Relaxed structures: Hg2SSe

In Hg2SSe, a fraction x of the Hg atoms was replaced by Zn. Every composition used one cell of 8 atoms with 4 of these sites, and the atoms and the lattice relaxed.

Hg2SSe (I-42d), relaxed in r2SCAN+D3(BJ) (our DFT code):
{"group": "I-42d", "cell": {"a": 6.025, "c": 12.029}, "sites": [["Hg", "8d", 0.2352, 0.75, 0.625], ["S", "4b", 0, 0, 0.5], ["Se", "4a", 0, 0, 0]]}

Hg2SSe (I-42d), relaxed in r2SCANh (VASP):
{"group": "I-42d", "cell": {"a": 6.055, "c": 12.045}, "sites": [["Hg", "8d", 0.2357, 0.75, 0.625], ["S", "4b", 0, 0, 0.5], ["Se", "4a", 0, 0, 0]]}

Hg2SSe (I-42d), relaxed in LDA (SIESTA):
{"group": "I-42d", "cell": {"a": 5.966, "c": 11.921}, "sites": [["Hg", "8d", 0.2326, 0.75, 0.625], ["S", "4b", 0, 0, 0.5], ["Se", "4a", 0, 0, 0]]}

ZnHg3S2Se2 (C2), relaxed in r2SCAN (our DFT code):
{"group": "C2", "cell": {"a": 13.154, "b": 5.925, "c": 5.919, "beta": 116.25}, "sites": [["Hg", "2a", 0, 0.613, 0], ["Hg", "4c", 0.2497, 0.1187, 0.2631], ["S", "4c", 0.1174, 0.3599, 0.3822], ["Se", "4c", 0.1179, 0.8923, 0.8497], ["Zn", "2b", 0, 0.1452, 0.5]]}

ZnHg3S2Se2 (C2), relaxed in r2SCAN+D3(BJ) (our DFT code):
{"group": "C2", "cell": {"a": 13.079, "b": 5.893, "c": 5.888, "beta": 116.23}, "sites": [["Hg", "2a", 0, 0.6135, 0], ["Hg", "4c", 0.2496, 0.1181, 0.2634], ["S", "4c", 0.1174, 0.3601, 0.3818], ["Se", "4c", 0.118, 0.8925, 0.8492], ["Zn", "2b", 0, 0.1453, 0.5]]}

ZnHg3S2Se2 (C2), relaxed in HSE06 (our DFT code):
{"group": "C2", "cell": {"a": 13.185, "b": 5.93, "c": 5.925, "beta": 116.32}, "sites": [["Hg", "2a", 0, 0.6117, 0], ["Hg", "4c", 0.2498, 0.1207, 0.2624], ["S", "4c", 0.1185, 0.3613, 0.3821], ["Se", "4c", 0.1185, 0.89, 0.853], ["Zn", "2b", 0, 0.1442, 0.5]]}

ZnHgSSe (Cc), relaxed in r2SCAN (our DFT code):
{"group": "Cc", "cell": {"a": 8.224, "b": 8.221, "c": 6.998, "beta": 125.38}, "sites": [["Hg", "4a", 0.0085, 0.1292, 0.7498], ["S", "4a", 0.3911, 0.109, 0.0005], ["Se", "4a", 0.3577, 0.358, 0.4994], ["Zn", "4a", 0.4927, 0.115, 0.7503]]}

ZnHgSSe (Cc), relaxed in r2SCAN+D3(BJ) (our DFT code):
{"group": "Cc", "cell": {"a": 8.182, "b": 8.179, "c": 6.958, "beta": 125.4}, "sites": [["Hg", "4a", 0.0087, 0.1292, 0.7498], ["S", "4a", 0.3912, 0.109, 0.0006], ["Se", "4a", 0.3575, 0.3578, 0.4992], ["Zn", "4a", 0.4927, 0.115, 0.7503]]}

ZnHgSSe (Cc), relaxed in r2SCANh (VASP):
{"group": "Cc", "cell": {"a": 8.208, "b": 8.208, "c": 7.0, "beta": 125.35}, "sites": [["Hg", "4a", 0.0073, 0.1278, 0.7481], ["S", "4a", 0.3906, 0.1098, 0.0006], ["Se", "4a", 0.3585, 0.357, 0.4994], ["Zn", "4a", 0.4937, 0.1135, 0.7518]]}

ZnHgSSe (Cc), relaxed in LDA (SIESTA):
{"group": "Cc", "cell": {"a": 8.129, "b": 8.124, "c": 6.907, "beta": 125.3}, "sites": [["Hg", "4a", 0.01, 0.1296, 0.7495], ["S", "4a", 0.3898, 0.1108, 0.0008], ["Se", "4a", 0.3584, 0.3585, 0.4991], ["Zn", "4a", 0.4919, 0.1133, 0.7505]]}

Zn3HgS2Se2 (C2), relaxed in r2SCAN (our DFT code):
{"group": "C2", "cell": {"a": 12.575, "b": 5.658, "c": 5.662, "beta": 116.39}, "sites": [["Hg", "2b", 0, 0.8619, 0.5], ["S", "4c", 0.1322, 0.609, 0.8987], ["Se", "4c", 0.1321, 0.1418, 0.3657], ["Zn", "2a", 0, 0.3913, 0], ["Zn", "4c", 0.2499, 0.3726, 0.7669]]}

Zn3HgS2Se2 (C2), relaxed in r2SCAN+D3(BJ) (our DFT code):
{"group": "C2", "cell": {"a": 12.506, "b": 5.629, "c": 5.632, "beta": 116.39}, "sites": [["Hg", "2b", 0, 0.8614, 0.5], ["S", "4c", 0.1323, 0.609, 0.8988], ["Se", "4c", 0.1321, 0.1419, 0.3657], ["Zn", "2a", 0, 0.3914, 0], ["Zn", "4c", 0.2499, 0.3727, 0.7669]]}

Zn3HgS2Se2 (C2), relaxed in HSE06 (our DFT code):
{"group": "C2", "cell": {"a": 12.645, "b": 5.683, "c": 5.687, "beta": 116.42}, "sites": [["Hg", "2b", 0, 0.863, 0.5], ["S", "4c", 0.1314, 0.6105, 0.8958], ["Se", "4c", 0.1315, 0.14, 0.3665], ["Zn", "2a", 0, 0.391, 0], ["Zn", "4c", 0.2499, 0.3725, 0.7668]]}

Zn2SSe (I-42d), relaxed in r2SCAN+D3(BJ) (our DFT code):
{"group": "I-42d", "cell": {"a": 5.498, "c": 10.986}, "sites": [["S", "4b", 0, 0, 0.5], ["Se", "4a", 0, 0, 0], ["Zn", "8d", 0.2335, 0.75, 0.625]]}

Zn2SSe (I-42d), relaxed in r2SCANh (VASP):
{"group": "I-42d", "cell": {"a": 5.532, "c": 11.012}, "sites": [["S", "4b", 0, 0, 0.5], ["Se", "4a", 0, 0, 0], ["Zn", "8d", 0.2343, 0.75, 0.625]]}

Zn2SSe (I-42d), relaxed in LDA (SIESTA):
{"group": "I-42d", "cell": {"a": 5.482, "c": 10.925}, "sites": [["S", "4b", 0, 0, 0.5], ["Se", "4a", 0, 0, 0], ["Zn", "8d", 0.2313, 0.75, 0.625]]}
